Relaxed structures: LiCo2

In LiCo2, the spins of the Co atoms were started parallel, alternating in sign from one plane of Co to the next, or absent. The atoms, the lattice and the sizes of the moments relaxed in each state.

LiCo2 (P63/mmc), spins ferromagnetic, relaxed in PBEsol (VASP):
{"group": "P6_3/mmc", "cell": {"a": 4.664, "c": 7.536}, "sites": [["Co", "2a", 0, 0, 0], ["Co", "6h", 0.1711, 0.3422, 0.75], ["Li", "4f", "1/3", "2/3", 0.0651]]}

LiCo2 (P63/mmc), no spin, relaxed in PBEsol (VASP):
{"group": "P6_3/mmc", "cell": {"a": 4.575, "c": 7.438}, "sites": [["Co", "2a", 0, 0, 0], ["Co", "6h", 0.1714, 0.3428, 0.75], ["Li", "4f", "1/3", "2/3", 0.0689]]}
